Relaxed structures: CsCo2S2

Films of CsCo2S2 with (100) faces were cut to different thicknesses. Each has the bulk's composition, and bare surfaces. The in-plane lattice was held at the bulk's, and all atoms relaxed.

CsCo2S2 (I4/mmm), spin-polarized, relaxed in PBEsol (GPAW):
{"group": "I4/mmm", "cell": {"a": 3.71, "c": 13.638}, "sites": [["Co", "4d", 0, 0.5, 0.25], ["Cs", "2a", 0, 0, 0], ["S", "4e", 0, 0, 0.3359]]}

The (100) surface of CsCo2S2 (I4/mmm), 3.7 Å film, spin-polarized, relaxed in PBEsol (GPAW):
10
Lattice="13.6371 0 0 0 3.7095 0 0 0 14.8512" pbc="T T F"
S 2.782 1.855 6.07
S 10.855 1.855 6.07
Co 3.503 0 6.701
Co 10.134 0 6.701
Cs 0 0 7.319
Cs 6.819 1.855 7.532
Co 3.316 1.855 8.151
Co 10.322 1.855 8.151
S 4.037 0 8.781
S 9.6 0 8.781

The (100) surface of CsCo2S2 (I4/mmm), 5.6 Å film, spin-polarized, relaxed in PBEsol (GPAW):
15
Lattice="13.6371 0 0 0 3.7095 0 0 0 16.7024" pbc="T T F"
Cs 6.819 1.855 6.053
S 2.787 1.855 6.304
S 10.851 1.855 6.304
Co 3.56 0 6.747
Co 10.077 0 6.747
Cs 0 0 8.351
S 4.895 0 8.351
S 8.743 0 8.351
Co 3.742 1.855 8.351
Co 9.895 1.855 8.351
Co 3.56 0 9.955
Co 10.077 0 9.955
S 2.787 1.855 10.398
S 10.851 1.855 10.398
Cs 6.819 1.855 10.65

The (100) surface of CsCo2S2 (I4/mmm), 7.4 Å film, spin-polarized, relaxed in PBEsol (GPAW):
20
Lattice="13.6371 0 0 0 3.7095 0 0 0 18.5536" pbc="T T F"
S 3.005 1.855 6.23
S 10.632 1.855 6.23
Cs 6.819 1.855 6.3
Co 3.661 0 6.83
Co 9.976 0 6.83
Cs 0 0 7.532
Co 3.607 1.855 8.448
Co 10.03 1.855 8.448
S 4.77 0 8.604
S 8.867 0 8.604
S 2.048 1.855 9.949
S 11.589 1.855 9.949
Co 3.212 0 10.106
Co 10.425 0 10.106
Cs 6.819 1.855 11.022
Co 3.157 1.855 11.723
Co 10.48 1.855 11.723
Cs 0 0 12.254
S 3.814 0 12.324
S 9.823 0 12.324
